Relaxed structures: SnGeC14

Hydrostatic pressure was applied to SnGeC14. The atoms and the lattice relaxed at each pressure.

SnGeC14 (P-4m2), at 4 GPa, relaxed in PBE:
{"group": "P-4m2", "cell": {"a": 5.552, "c": 3.93}, "sites": [["C", "2g", 0, 0.5, 0.9878], ["C", "4i", 0.2537, 0.2537, 0.5], ["C", "4j", 0, 0.284, 0.7124], ["C", "4k", 0.2325, 0.5, 0.2658], ["Ge", "1b", 0.5, 0.5, 0], ["Sn", "1a", 0, 0, 0]]}

SnGeC14 (P-4m2), at 8 GPa, relaxed in PBE:
{"group": "P-4m2", "cell": {"a": 5.528, "c": 3.914}, "sites": [["C", "2g", 0, 0.5, 0.9883], ["C", "4i", 0.2537, 0.2537, 0.5], ["C", "4j", 0, 0.2842, 0.712], ["C", "4k", 0.2322, 0.5, 0.2659], ["Ge", "1b", 0.5, 0.5, 0], ["Sn", "1a", 0, 0, 0]]}

SnGeC14 (P-4m2), at 16 GPa, relaxed in PBE:
{"group": "P-4m2", "cell": {"a": 5.484, "c": 3.883}, "sites": [["C", "2g", 0, 0.5, 0.9891], ["C", "4i", 0.2537, 0.2537, 0.5], ["C", "4j", 0, 0.2847, 0.7114], ["C", "4k", 0.2317, 0.5, 0.2661], ["Ge", "1b", 0.5, 0.5, 0], ["Sn", "1a", 0, 0, 0]]}
